Ag2Sn3GeTe6 (C2/m)

The starting structure is a calculated one from the Alexandria database (agm004594383).

Method
r2SCAN: meta-GGA DFT (VASP), gave the structure
PBEsol: plane-wave DFT (GPAW), relaxed for itself
PET-OMAD-S: machine-learned potential, relaxed for itself
LDA: all-electron DFT (FLEUR), at the r2SCAN geometry

Computing times, on virtual CPUs of a shared Intel Xeon server
Method | k-points | One run
r2SCAN (VASP) | 8×4×8 | not given
r2SCAN (GPAW) | 8×4×8 | 19 min on 8 CPUs
PBEsol (GPAW) | 8×4×8 | 6.4 min on 8 CPUs
LDA (FLEUR) | 8×4×8 | not given
PET-OMAD-S | n/a | under 1 s on 1 CPU
One run is the wall time to compute the 12-atom cell from scratch, at fixed geometry with those k-points, plus any analysis of its bands, orbitals and charges, which differs between methods.

The density of states is a broadened average over interpolated bands, and can be 20% or more from the value at the Fermi level itself.

Structure
data_Ag2Sn3GeTe6
_symmetry_space_group_name_H-M 'C2/m'
_symmetry_Int_Tables_number 12
_cell_length_a 18.763
_cell_length_b 4.303
_cell_length_c 8.603
_cell_angle_alpha 90
_cell_angle_beta 102.93
_cell_angle_gamma 90
loop_
_atom_site_label
_atom_site_fract_x
_atom_site_fract_y
_atom_site_fract_z
Ge1 0 0 0.5
Ag1 0.3329 0 0.1682
Sn1 0 0 0
Sn2 0.6658 0 0.3304
Te1 0.1635 0 0.5891
Te2 0.1705 0 0.0762
Te3 0.4975 0 0.2592

Stability
At 0 K, PET-OMAD-S finds no imaginary vibration in a supercell of 24 atoms.

Properties
Property | Method and value
Formation energy (eV/atom) | r2SCAN gives −0.168, PBEsol gives −0.177, PET-OMAD-S gives −0.176
Volume per atom (Å³) | r2SCAN gives 28.21, PBEsol gives 26.94, PET-OMAD-S gives 27.06
Bulk modulus (GPa) | PET-OMAD-S gives 51
Density of states within 0.4 eV of E_F (states/eV per atom) | r2SCAN gives 0.32, PBEsol gives 0.34, LDA gives 0.37

It has no band gap in r2SCAN.